Computed properties of K2RuO2F4 (C2/m)

The starting structure is a calculated one from the Alexandria database (agm004564827).

VASP relaxed the cell in HSE06, with PBE PAW potentials (O, F, K_sv, Ru_pv), a 520 eV cutoff, Gaussian smearing of 0.02 eV, 25% exact exchange screened at 0.2 1/Å, and energies, forces and stresses corrected to twice the k-points along each axis by r2SCAN's change. A copy was also relaxed with r2SCAN (VASP) and the machine-learned potential MACE-MPA-0.

Computing times, on virtual CPUs of a shared Intel Xeon server
Method | k-points | One run
HSE06 (VASP) | 4×4×4 | 15 min on 16 CPUs
r2SCAN (VASP) | 5×5×5 | 3.8 min on 2 CPUs
revTPSS (VASP) | 5×5×5 | 9.7 min on 2 CPUs
DD-r2SCANH (VASP) | 3×3×3 | 5.4 min on 8 CPUs
MACE-MPA-0 | n/a | under 1 s on 1 CPU
One run is the wall time to compute the 9-atom cell from scratch, at fixed geometry with those k-points, plus any analysis of its bands, orbitals and charges, which differs between methods. One run of DD-r2SCANH (VASP) leaves out the run for its permittivity. Semilocal runs correct the energies, forces and stresses of HSE06 (VASP) for a coarse k-mesh, and a single run's time leaves them out.

The HSE06 k-mesh is coarse, which can put its gap about 0.05 eV off.

The crystal is monoclinic (C2/m). Its primitive cell in extended XYZ format, in Å:
9
Lattice="4.8856 -2.9949 0.0006 4.8856 2.9949 0.0006 -0.1963 0 4.7094" pbc="T T T"
O 1.228 0 1.167
O 8.347 0 3.543
F 5.638 -1.556 3.753
F 3.937 1.556 0.958
F 3.937 -1.556 0.958
F 5.638 1.556 3.753
K 3.18 0 3.304
K 6.395 0 1.406
Ru 0 0 0

Ru has 4 F at 1.97 and 2 O at 1.69 Å.

Property | Method and value
Band gap (eV) | HSE06 gives 3.24, r2SCAN gives 1.45
Formation energy (eV/atom) | HSE06 gives −1.999, r2SCAN gives −2.173
Volume per atom (Å³) | HSE06 gives 15.31, r2SCAN gives 14.52, MACE-MPA-0 gives 16.26
Bulk modulus (GPa) | MACE-MPA-0 gives 24

In HSE06 the gap is nearly direct; the valence edge is mainly Ru d and F p; the conduction edge is mainly Ru d and O p. In VASP, PBEsol gives a volume per atom of 14.63 Å³ (while in GPAW it gives 14.20 Å³). The hybrid DD-r2SCANH in the program VASP disagrees on the band gap, giving 5.60 eV.

At 0 K, MACE-MPA-0 finds no imaginary vibration in a supercell of 72 atoms.